RbNaS (P-6m2)

This crystal was derived from RbAgS (P-6m2) by replacing Ag by Na.

How was it computed?
Structure relaxed by r2SCAN in the program VASP. Also run on that structure: the hybrid HSE06 (VASP) and RPA@r2SCAN (VASP). Relaxed separately: PBEsol (Quantum ESPRESSO).

Computing times, on virtual CPUs of a shared Intel Xeon server
Method | k-points | One run
r2SCAN (VASP) | 10×10×8 | not given
r2SCAN (GPAW) | 10×10×8 | 2.4 min on 2 CPUs
PBEsol (Quantum ESPRESSO) | 10×10×8 | not given
MS2 (VASP) | 10×10×8 | not given
SCAN+rVV10 (VASP) | 10×10×8 | not given
HSE06 (VASP) | 10×10×8 | not given
r2SCANh (VASP) | 4×4×3 | not given
RPA@r2SCAN (VASP) | n/a | not given
One run is the wall time to compute the 3-atom cell from scratch, at fixed geometry with those k-points, plus any analysis of its bands, orbitals and charges, which differs between methods. HSE06 (VASP) takes its exact exchange from every second k-point along each axis. Semilocal runs correct the energies, forces and stresses of r2SCANh (VASP) for a coarse k-mesh, and a single run's time leaves them out. The RPA's time for a cell covers about twenty starts of its program, on the primitive cell and several k-meshes, which count as one run.

The formation energy's elemental references include the S8 molecule. The RPA's numerical error is about 5 meV per atom in a crystal with a clear gap and 15 in one without, or at times three times that, so it doesn't resolve smaller differences.

Where are the atoms?
The crystal is hexagonal (P-6m2). Its primitive cell in POSCAR format:
RbNaS
1.0
4.6392 0 0
-2.3196 4.0177 0
0 0 4.8001
S Rb Na
1 1 1
Direct
0.6667 0.3333 0.5
0 0 0
0.3333 0.6667 0.5

What is known of its stability?
At 0 K, r2SCAN finds no imaginary vibration at the zone centre.

What does the calculation predict?
Band gap (eV): r2SCAN gives 2.35, HSE06 gives 2.84, PBEsol gives 1.81
Formation energy (eV/atom): r2SCAN gives −1.182, PBEsol gives −0.986, RPA@r2SCAN gives −1.253
Volume per atom (Å³): r2SCAN gives 29.82, PBEsol gives 29.13
Bulk modulus (GPa): PBEsol gives 21
Harmonic-mean electron mass (m_e): r2SCAN gives 0.317, PBEsol gives 0.273
Harmonic-mean hole mass (m_e): PBEsol gives 0.78
Shear modulus (GPa): PBEsol gives 10

In r2SCAN the gap is direct; the valence edge is mainly S p; the conduction edge is mainly S s, Rb s and Na s. MS2 in the program VASP disagrees on the harmonic-mean hole mass, giving 1.00 m_e.